Relaxed structures from a DFT study of B on Zr's site in ZrO2 (P21/c); B relaxed off the site, like an interstitial beside a vacancy

They can include metastable forms, forms that only their symmetry keeps from distorting, and reference structures, such as a clean host or a free molecule. Many lattices were held, and may come from another functional.

A supercell with the defect (1 B, 48 O and 23 Zr atoms, charge -1), relaxed in r2SCAN:
72
Lattice="6.0116 -5.229 -5.2649 6.0116 5.229 -5.2649 9.4467 0 5.2437" pbc="T T T"
O 11.182 1.44 -7.853
O 11.701 -1.452 -7.723
O 13.787 0.967 -7.387
O 8.46 0.826 -7.032
Zr 10.269 -0.215 -6.827
Zr 15.477 -0.236 -6.727
Zr 7.309 -2.885 -6.359
Zr 7.304 2.443 -6.37
O 14.216 -1.695 -6.127
O 9.088 3.469 -6.091
O 9.044 -1.769 -6.019
O 16.088 1.266 -5.407
O 10.895 1.292 -5.311
O 6.168 3.862 -5.288
O 6.278 -1.295 -5.14
O 16.541 -1.275 -5.13
O 11.421 -1.247 -5.145
O 13.329 1.611 -4.63
O 8.129 -3.613 -4.398
O 8.065 1.83 -4.392
Zr 14.981 -2.415 -4.166
Zr 9.884 -2.337 -4.182
Zr 9.805 2.842 -4.189
Zr 14.973 2.84 -4.207
Zr 4.742 -2.49 -4.141
Zr 6.906 0.215 -3.763
Zr 12.076 0.243 -3.743
Zr 17.224 0.231 -3.714
O 8.663 -0.865 -3.467
O 13.786 -0.912 -3.452
O 8.699 4.634 -3.544
B 8.087 -4.593 -3.449
O 18.896 -0.895 -3.434
O 10.51 -3.851 -2.768
O 5.346 1.295 -2.778
O 10.5 1.368 -2.754
O 15.618 1.356 -2.783
O 16.103 -1.384 -2.515
O 5.88 -1.325 -2.535
O 10.992 -1.318 -2.532
O 10.91 3.896 -2.521
O 12.824 -4.33 -1.867
O 12.876 0.95 -1.895
O 2.531 0.866 -1.831
O 7.684 0.89 -1.84
Zr 4.253 -0.228 -1.561
Zr 9.391 -0.213 -1.546
Zr 14.564 -0.239 -1.533
Zr 6.429 -2.842 -1.156
Zr 6.465 2.392 -1.157
Zr 11.669 -2.822 -1.121
Zr 11.66 2.392 -1.099
O 8.197 -1.73 -0.849
O 13.324 -1.67 -0.808
O 13.254 3.602 -0.785
O 15.11 -3.846 -0.274
O 15.225 1.229 -0.139
O 4.918 1.274 -0.135
O 10.071 1.27 -0.143
O 5.407 -1.284 0.092
O 10.529 -1.275 0.082
O 12.389 -3.504 0.795
O 7.257 1.717 0.782
O 12.435 1.708 0.763
Zr 14.174 2.901 1.081
Zr 6.064 0.233 1.511
Zr 11.255 0.201 1.489
O 7.734 -0.951 1.824
O 12.96 -0.918 1.805
O 9.665 1.317 2.452
O 10.128 -1.339 2.676
Zr 8.574 -0.22 3.75

A supercell with the defect (1 B, 96 O and 47 Zr atoms, charge -1), relaxed in r2SCAN:
144
Lattice="-4.2939 10.4579 -5.2507 -4.2939 -10.4579 -5.2507 -6.8705 0 10.5227" pbc="T T T"
O -8.898 -1.453 -7.697
O -6.816 0.962 -7.355
O -6.927 -4.345 -7.065
Zr -10.311 -0.203 -6.815
Zr -8.142 -2.831 -6.375
Zr -8.164 2.388 -6.391
O -6.386 -1.696 -6.093
O -6.388 3.484 -6.08
O -4.632 -9.065 -5.487
O -4.54 -3.959 -5.365
O -4.511 1.25 -5.362
O -4.522 6.452 -5.357
O -9.686 1.264 -5.304
O -9.198 -1.266 -5.11
O -7.288 1.614 -4.577
O -7.355 -3.481 -4.431
O -7.343 6.952 -4.43
Zr -5.639 2.819 -4.167
Zr -5.576 -7.705 -4.13
Zr -10.775 -2.378 -4.145
Zr -5.636 -2.403 -4.132
Zr -5.581 8.126 -4.143
Zr -8.517 -5.015 -3.721
Zr -3.396 -5.011 -3.727
Zr -8.55 0.214 -3.723
Zr -3.365 0.22 -3.689
Zr -3.396 5.447 -3.729
Zr -8.535 5.458 -3.727
O -6.795 -6.107 -3.434
O -11.95 -0.854 -3.426
O -6.821 -0.896 -3.423
O -6.847 4.29 -3.428
O -4.971 6.519 -2.754
O -10.112 -3.88 -2.725
O -4.964 -3.875 -2.738
O -10.115 1.349 -2.715
O -4.974 1.343 -2.746
O -5.118 -8.999 -2.588
O -4.441 -6.534 -2.51
O -9.637 -1.337 -2.486
O -4.495 -1.342 -2.501
O -9.646 3.88 -2.498
O -4.482 3.878 -2.52
O -7.786 -4.348 -1.797
O -2.623 -4.34 -1.815
O -12.941 0.88 -1.793
O -7.764 0.914 -1.836
O -2.651 0.877 -1.803
O -7.786 6.098 -1.807
Zr -6.056 -5.455 -1.532
Zr -11.219 -0.203 -1.503
Zr -6.052 -0.218 -1.518
Zr -6.046 5.01 -1.528
Zr -8.979 -2.827 -1.09
Zr -3.808 -2.828 -1.077
Zr -8.962 2.401 -1.096
Zr -3.811 2.402 -1.095
Zr -8.957 7.633 -1.093
O -7.244 -6.96 -0.797
O -12.376 -1.757 -0.81
O -7.263 -1.725 -0.8
O -2.175 -1.674 -0.789
O -7.246 3.499 -0.796
O -2.117 3.525 -0.817
O -7.253 8.727 -0.791
O -5.403 -3.968 -0.103
O -10.579 -3.921 -0.082
O -10.537 1.287 -0.096
O -5.404 1.276 -0.113
O -10.543 6.502 -0.099
O -5.396 6.502 -0.113
O -10.069 -6.47 0.13
O -4.898 -6.521 0.106
O -10.068 -1.253 0.145
O -4.942 -1.269 0.127
O -10.05 3.977 0.135
O -4.917 3.97 0.118
O -8.223 -8.698 0.832
O -8.229 -3.494 0.829
O -8.216 1.743 0.83
O -3.085 1.758 0.829
O -8.218 6.988 0.841
O -13.401 -3.402 0.894
O -13.328 1.623 0.892
Zr -6.49 -7.627 1.114
Zr -11.662 -2.379 1.101
Zr -6.492 -2.401 1.114
Zr -6.479 2.847 1.112
Zr -11.581 2.89 1.123
Zr -9.414 -5.006 1.547
Zr -9.398 0.235 1.538
Zr -4.253 0.225 1.53
Zr -9.391 5.483 1.562
O -12.756 -0.591 1.741
O -7.682 -6.105 1.841
O -7.689 -0.882 1.826
O -2.553 -0.864 1.811
B -13.375 0.639 1.84
O -12.815 4.35 1.828
O -7.669 4.37 1.823
O -10.972 -3.867 2.525
O -5.827 -3.892 2.521
O -5.851 1.348 2.513
O -10.95 1.382 2.538
O -10.983 6.598 2.535
O -5.36 -1.355 2.744
O -5.339 3.886 2.747
O -10.465 9.131 2.716
O -10.501 -6.593 2.771
O -10.548 -1.34 2.776
O -10.48 3.906 2.759
O -8.652 -4.366 3.468
O -8.658 0.857 3.47
O -3.542 0.853 3.463
O -8.66 6.09 3.488
Zr -6.923 -5.457 3.748
Zr -6.911 -0.218 3.737
Zr -6.922 5.031 3.737
Zr -12.085 -5.458 3.759
Zr -11.998 -0.24 3.829
Zr -12.076 5.009 3.757
Zr -4.673 2.392 4.149
Zr -9.882 -8.102 4.181
Zr -9.827 -2.851 4.177
Zr -9.812 2.409 4.173
Zr -9.876 7.684 4.185
O -8.111 -1.738 4.447
O -8.08 3.473 4.435
O -8.115 -6.982 4.504
O -6.251 1.278 5.138
O -10.999 9.095 5.26
O -10.903 -6.495 5.396
O -10.91 -1.285 5.412
O -5.776 -1.262 5.361
O -10.925 3.927 5.388
O -9.071 -3.491 6.08
O -9.07 1.752 6.095
Zr -7.342 -2.384 6.368
Zr -7.332 2.836 6.37
Zr -5.102 0.22 6.775
O -8.524 -0.88 7.099
O -8.51 4.381 7.056
O -6.661 1.338 7.747
Zr -7.742 -0.211 9.048

A supercell with the defect (1 B, 48 O and 23 Zr atoms, charge -1), relaxed in HSE06:
72
Lattice="5.9601 -5.2327 -5.182 5.9601 5.2327 -5.182 9.4124 0 5.2144" pbc="T T T"
O 11.1 1.454 -7.716
O 11.605 -1.46 -7.594
O 13.677 0.948 -7.221
O 8.378 0.812 -6.895
Zr 10.194 -0.202 -6.717
Zr 15.375 -0.229 -6.59
Zr 7.245 -2.878 -6.25
Zr 7.243 2.454 -6.259
O 14.137 -1.716 -6.022
O 9.031 3.456 -5.998
O 8.987 -1.783 -5.93
O 15.978 1.266 -5.27
O 10.821 1.298 -5.202
O 6.114 3.867 -5.199
O 6.222 -1.286 -5.057
O 11.342 -1.234 -5.05
O 16.436 -1.267 -5.015
O 13.218 1.656 -4.495
O 8.064 -3.588 -4.29
O 7.991 1.858 -4.285
Zr 4.693 -2.483 -4.071
Zr 14.883 -2.411 -4.06
Zr 9.818 -2.334 -4.097
Zr 9.737 2.847 -4.102
Zr 14.876 2.848 -4.099
Zr 6.858 0.218 -3.687
Zr 11.997 0.246 -3.65
Zr 17.115 0.236 -3.6
O 8.656 4.661 -3.481
B 8.034 -4.586 -3.364
O 13.722 -0.871 -3.384
O 18.799 -0.858 -3.351
O 8.619 -0.836 -3.41
O 10.442 -3.843 -2.683
O 5.307 1.301 -2.712
O 10.432 1.377 -2.671
O 15.524 1.372 -2.678
O 5.833 -1.321 -2.484
O 10.922 -1.318 -2.467
O 10.843 3.901 -2.458
O 16.006 -1.381 -2.432
O 12.726 -4.359 -1.766
O 2.494 0.851 -1.774
O 7.618 0.869 -1.762
O 12.776 0.922 -1.795
Zr 4.222 -0.214 -1.521
Zr 9.333 -0.205 -1.491
Zr 14.478 -0.229 -1.46
Zr 6.39 -2.829 -1.114
Zr 11.599 -2.817 -1.058
Zr 6.428 2.405 -1.116
Zr 11.588 2.401 -1.038
O 8.168 -1.75 -0.827
O 13.265 -1.696 -0.774
O 13.198 3.572 -0.756
O 15.028 -3.845 -0.197
O 15.142 1.231 -0.071
O 4.894 1.282 -0.103
O 10.01 1.272 -0.091
O 5.375 -1.271 0.111
O 10.471 -1.265 0.115
O 12.345 1.74 0.826
O 7.199 1.761 0.831
O 12.3 -3.469 0.859
Zr 14.095 2.897 1.122
Zr 6.039 0.239 1.523
Zr 11.193 0.206 1.521
O 7.722 -0.906 1.809
O 12.907 -0.882 1.815
O 9.619 1.332 2.474
O 10.08 -1.334 2.682
Zr 8.539 -0.21 3.747

A supercell with the defect (1 B, 48 O and 23 Zr atoms, charge -1), relaxed in PBEsol:
72
Lattice="5.9911 -5.2155 -5.237 5.9911 5.2155 -5.237 9.3928 0 5.191" pbc="T T T"
O 11.14 1.442 -7.807
O 11.668 -1.439 -7.688
O 13.726 0.955 -7.333
O 8.428 0.82 -6.976
Zr 10.236 -0.213 -6.79
Zr 15.423 -0.235 -6.699
Zr 7.279 -2.875 -6.319
Zr 7.272 2.437 -6.328
O 14.165 -1.697 -6.111
O 9.056 3.455 -6.069
O 9.015 -1.766 -5.998
O 16.01 1.266 -5.375
O 10.846 1.294 -5.28
O 6.157 3.863 -5.254
O 6.263 -1.28 -5.116
O 16.483 -1.265 -5.121
O 11.381 -1.235 -5.129
O 13.263 1.633 -4.592
O 8.092 -3.579 -4.37
O 8.027 1.842 -4.356
Zr 14.921 -2.394 -4.157
Zr 9.848 -2.321 -4.164
Zr 9.769 2.846 -4.17
Zr 4.731 -2.468 -4.115
Zr 6.875 0.228 -3.738
Zr 17.142 0.244 -3.706
Zr 12.018 0.253 -3.726
O 13.734 -0.885 -3.459
O 8.632 -0.843 -3.463
O 8.672 4.627 -3.537
B 8.056 -4.571 -3.426
O 18.816 -0.873 -3.449
O 5.318 1.302 -2.751
O 15.54 1.364 -2.77
O 10.452 -3.834 -2.748
O 10.446 1.372 -2.736
O 16.038 -1.374 -2.527
O 5.862 -1.317 -2.529
O 10.95 -1.311 -2.532
O 10.871 3.89 -2.524
O 12.81 0.935 -1.877
O 12.755 -4.33 -1.85
O 2.516 0.857 -1.803
O 7.644 0.882 -1.818
Zr 4.24 -0.227 -1.552
Zr 9.355 -0.212 -1.545
Zr 14.503 -0.237 -1.541
Zr 6.395 -2.832 -1.148
Zr 11.608 -2.815 -1.121
Zr 6.43 2.388 -1.149
Zr 11.6 2.387 -1.102
O 8.166 -1.732 -0.865
O 13.27 -1.677 -0.833
O 13.2 3.584 -0.811
O 15.035 -3.832 -0.28
O 15.142 1.234 -0.147
O 4.887 1.276 -0.127
O 10.016 1.271 -0.143
O 5.387 -1.271 0.081
O 10.485 -1.263 0.064
O 12.32 -3.471 0.792
O 7.212 1.738 0.788
O 12.368 1.724 0.759
Zr 8.922 -2.368 1.042
Zr 14.107 2.902 1.054
Zr 6.026 0.245 1.499
Zr 11.192 0.215 1.469
O 7.702 -0.92 1.789
O 12.9 -0.895 1.762
O 9.607 1.324 2.434
O 10.081 -1.329 2.641
Zr 8.532 -0.215 3.714
